Relaxed structures: WTi2S2Se4

Biaxial strain was applied to WTi2S2Se4 in the (0001) plane. Positive strain is tensile. Indices refer to the conventional cell of the ordered crystal (P3m1). The atoms and the rest of the lattice relaxed, so that the only stress is the imposed one.

WTi2S2Se4 (P3m1), unstable to distortion according to a learned potential, relaxed in rev-vdW-DF2 (VASP):
{"group": "P3m1", "cell": {"a": 3.35, "c": 19.579}, "sites": [["S", "1b", "1/3", "2/3", 0.0769], ["S", "1b", "1/3", "2/3", 0.9219], ["Se", "1a", 0, 0, 0.5944], ["Se", "1a", 0, 0, 0.7631], ["Se", "1b", "1/3", "2/3", 0.2627], ["Se", "1b", "1/3", "2/3", 0.4314], ["Ti", "1a", 0, 0, 0.347], ["Ti", "1b", "1/3", "2/3", 0.6786], ["W", "1a", 0, 0, 0.9994]]}

WTi2S2Se4 (P3m1), -1% biaxial strain in the (0001) plane, relaxed in r2SCAN+D3(BJ) (VASP):
{"group": "P3m1", "cell": {"a": 3.321, "c": 19.611}, "sites": [["S", "1b", "1/3", "2/3", 0.0769], ["S", "1b", "1/3", "2/3", 0.9227], ["Se", "1a", 0, 0, 0.595], ["Se", "1a", 0, 0, 0.7623], ["Se", "1b", "1/3", "2/3", 0.2629], ["Se", "1b", "1/3", "2/3", 0.4303], ["Ti", "1a", 0, 0, 0.3466], ["Ti", "1b", "1/3", "2/3", 0.6787], ["W", "1a", 0, 0, 0.9998]]}

WTi2S2Se4 (P3m1), -1% biaxial strain in the (0001) plane, relaxed in rev-vdW-DF2 (VASP):
{"group": "P3m1", "cell": {"a": 3.317, "c": 19.648}, "sites": [["S", "1b", "1/3", "2/3", 0.0774], ["S", "1b", "1/3", "2/3", 0.9219], ["Se", "1a", 0, 0, 0.5941], ["Se", "1a", 0, 0, 0.7632], ["Se", "1b", "1/3", "2/3", 0.2623], ["Se", "1b", "1/3", "2/3", 0.4314], ["Ti", "1a", 0, 0, 0.3468], ["Ti", "1b", "1/3", "2/3", 0.6786], ["W", "1a", 0, 0, 0.9997]]}

WTi2S2Se4 (P3m1), -2% biaxial strain in the (0001) plane, relaxed in r2SCAN+D3(BJ) (VASP):
{"group": "P3m1", "cell": {"a": 3.287, "c": 19.667}, "sites": [["S", "1b", "1/3", "2/3", 0.0774], ["S", "1b", "1/3", "2/3", 0.9226], ["Se", "1a", 0, 0, 0.5948], ["Se", "1a", 0, 0, 0.7626], ["Se", "1b", "1/3", "2/3", 0.2625], ["Se", "1b", "1/3", "2/3", 0.4303], ["Ti", "1a", 0, 0, 0.3463], ["Ti", "1b", "1/3", "2/3", 0.6787], ["W", "1a", 0, 0, 0]]}

WTi2S2Se4 (P3m1), -2% biaxial strain in the (0001) plane, relaxed in rev-vdW-DF2 (VASP):
{"group": "P3m1", "cell": {"a": 3.283, "c": 19.718}, "sites": [["S", "1b", "1/3", "2/3", 0.0778], ["S", "1b", "1/3", "2/3", 0.9217], ["Se", "1a", 0, 0, 0.5935], ["Se", "1a", 0, 0, 0.7634], ["Se", "1b", "1/3", "2/3", 0.2619], ["Se", "1b", "1/3", "2/3", 0.4318], ["Ti", "1a", 0, 0, 0.3469], ["Ti", "1b", "1/3", "2/3", 0.6784], ["W", "1a", 0, 0, 0.9998]]}

WTi2S2Se4 (P3m1), -3% biaxial strain in the (0001) plane, relaxed in r2SCAN+D3(BJ) (VASP):
{"group": "P3m1", "cell": {"a": 3.254, "c": 19.721}, "sites": [["S", "1b", "1/3", "2/3", 0.0779], ["S", "1b", "1/3", "2/3", 0.9224], ["Se", "1a", 0, 0, 0.5945], ["Se", "1a", 0, 0, 0.7628], ["Se", "1b", "1/3", "2/3", 0.2621], ["Se", "1b", "1/3", "2/3", 0.4304], ["Ti", "1a", 0, 0, 0.3462], ["Ti", "1b", "1/3", "2/3", 0.6787], ["W", "1a", 0, 0, 0.0002]]}

WTi2S2Se4 (P3m1), -3% biaxial strain in the (0001) plane, relaxed in rev-vdW-DF2 (VASP):
{"group": "P3m1", "cell": {"a": 3.25, "c": 19.779}, "sites": [["S", "1b", "1/3", "2/3", 0.0782], ["S", "1b", "1/3", "2/3", 0.9215], ["Se", "1a", 0, 0, 0.5933], ["Se", "1a", 0, 0, 0.7637], ["Se", "1b", "1/3", "2/3", 0.2616], ["Se", "1b", "1/3", "2/3", 0.432], ["Ti", "1a", 0, 0, 0.3468], ["Ti", "1b", "1/3", "2/3", 0.6784], ["W", "1a", 0, 0, 0.9999]]}

WTi2S2Se4 (P3m1), -3% biaxial strain in the (0001) plane, other dimensions held, relaxed in r2SCAN+D3(BJ) (VASP):
{"group": "P3m1", "cell": {"a": 3.254, "c": 19.553}, "sites": [["S", "1b", "1/3", "2/3", 0.0786], ["S", "1b", "1/3", "2/3", 0.922], ["Se", "1a", 0, 0, 0.5939], ["Se", "1a", 0, 0, 0.7634], ["Se", "1b", "1/3", "2/3", 0.2613], ["Se", "1b", "1/3", "2/3", 0.431], ["Ti", "1a", 0, 0, 0.3461], ["Ti", "1b", "1/3", "2/3", 0.6786], ["W", "1a", 0, 0, 0.0003]]}

WTi2S2Se4 (P3m1), -3% biaxial strain in the (0001) plane, other dimensions held, relaxed in rev-vdW-DF2 (VASP):
{"group": "P3m1", "cell": {"a": 3.25, "c": 19.579}, "sites": [["S", "1b", "1/3", "2/3", 0.0792], ["S", "1b", "1/3", "2/3", 0.921], ["Se", "1a", 0, 0, 0.5926], ["Se", "1a", 0, 0, 0.7645], ["Se", "1b", "1/3", "2/3", 0.2605], ["Se", "1b", "1/3", "2/3", 0.4325], ["Ti", "1a", 0, 0, 0.3465], ["Ti", "1b", "1/3", "2/3", 0.6785], ["W", "1a", 0, 0, 0.0001]]}
